Computed properties of Nb2Cr3C2 (C2/m)

This crystal was modelled from Mo2Cr3C2 (C2/m) by replacing Mo by Nb.

Method
r2SCAN: meta-GGA DFT (our DFT code), gave the structure
HSE06: hybrid DFT (our DFT code), relaxed for itself
PBEsol: plane-wave DFT (our DFT code), relaxed for itself
PET-OMat-S: machine-learned potential, relaxed for itself

Computing times, on virtual CPUs of a shared AMD EPYC server
Method | k-points | One run
r2SCAN (our DFT code) | 14×14×6 | 1.8 min on 1 CPU
PBEsol (our DFT code) | 14×14×6 | 64 s on 1 CPU
OFR2 (VASP) | 14×14×6 | not given
r2SCAN+rVV10 (our DFT code) | 14×14×6 | 87 s on 1 CPU
HSE06 (our DFT code) | 11×11×5 | 61 s on 6 CPUs
PET-OMat-S | n/a | under 1 s on 1 CPU
One run is the wall time to compute the 7-atom cell from scratch, at fixed geometry with those k-points, plus any analysis of its bands, orbitals and charges, which differs between methods.

The properties listed below are for a state with no moment on Cr. The formation energy's elemental references include diamond-cubic C. HSE06 tends to make a metal's bands too wide and its moments too large, so a GGA is often nearer to measurement. The density of states is a broadened average over interpolated bands, and can be 20% or more from the value at the Fermi level itself.

Properties
Property | Method and value
Formation energy (eV/atom) | r2SCAN gives −0.137, HSE06 gives 0.178, PBEsol gives −0.260, PET-OMat-S gives −0.201
Volume per atom (Å³) | r2SCAN gives 10.97, HSE06 gives 10.76, PBEsol gives 10.78, PET-OMat-S gives 11.13
Bulk modulus (GPa) | r2SCAN gives 288, PBEsol gives 294, PET-OMat-S gives 271
Density of states within 0.4 eV of E_F (states/eV per atom) | r2SCAN gives 0.60, HSE06 gives 0.38, PBEsol gives 0.65
Shear modulus (GPa) | r2SCAN gives 143, PBEsol gives 140, PET-OMat-S gives 114
Debye temperature from elasticity (K) | r2SCAN gives 634, PBEsol gives 628, PET-OMat-S gives 570

It has no band gap in r2SCAN, and the states at the Fermi level are mainly Cr d and Nb d. It has none in HSE06 either.

Stability
At 0 K, PBEsol finds no imaginary vibration at the zone centre.

Structure
The crystal is monoclinic (C2/m). Its primitive cell in extended XYZ format, in Å:
7
Lattice="4.343 -1.4998 0.0188 4.343 1.4998 0.0188 -2.7472 0 5.8839" pbc="T T T"
C 0.912 0 4.556
C 5.026 0 1.365
Cr 0 0 0
Cr -0.026 0 2.586
Cr 5.965 0 3.336
Nb 2.527 0 1.25
Nb 3.412 0 4.671